Crystal record: YSc3Sb4 (R-3m)

This crystal was modelled from YSc3N4 (R-3m; itself made from ScN by substitution) by replacing N by Sb.

Structure relaxed by PBEsol in the program VASP. Relaxed separately: the machine-learned potential PET-OMAD-S and r2SCAN (VASP).

Computing times, on virtual CPUs of a shared server
Method | k-points | One run
PBEsol (VASP) | 11×11×11 | 2.8 min on 6 CPUs
r2SCAN (VASP) | 11×11×11 | 4 min on 16 CPUs
PET-OMAD-S | n/a | under 1 s on 1 CPU
One run is the wall time to compute the 8-atom cell from scratch, at fixed geometry with those k-points, plus any analysis of its bands, orbitals and charges, which differs between methods.

The density of states is a broadened average over interpolated bands, and can be 20% or more from the value at the Fermi level itself.

data_YSc3Sb4
_symmetry_space_group_name_H-M 'R-3m'
_symmetry_Int_Tables_number 166
_cell_length_a 4.165
_cell_length_b 4.165
_cell_length_c 40.74
_cell_angle_alpha 90
_cell_angle_beta 90
_cell_angle_gamma 120
loop_
_atom_site_label
_atom_site_fract_x
_atom_site_fract_y
_atom_site_fract_z
Sb1 0 0 0.1262
Sb2 0 0 0.3788
Sc1 0 0 0.2478
Sc2 0 0 0.5
Y1 0 0 0

Formation energy (eV/atom): PBEsol gives −1.026, PET-OMAD-S gives −1.042
Volume per atom (Å³): PBEsol gives 25.51, PET-OMAD-S gives 25.45, r2SCAN gives 26.62
Bulk modulus (GPa): PET-OMAD-S gives 67
Density of states at E_F (states/eV per atom): PBEsol gives 0.18, r2SCAN gives 0.14

It has no band gap in PBEsol, and the states at the Fermi level are mainly Sc d and Sb p.

At 0 K, PET-OMAD-S finds no imaginary vibration in a supercell of 32 atoms.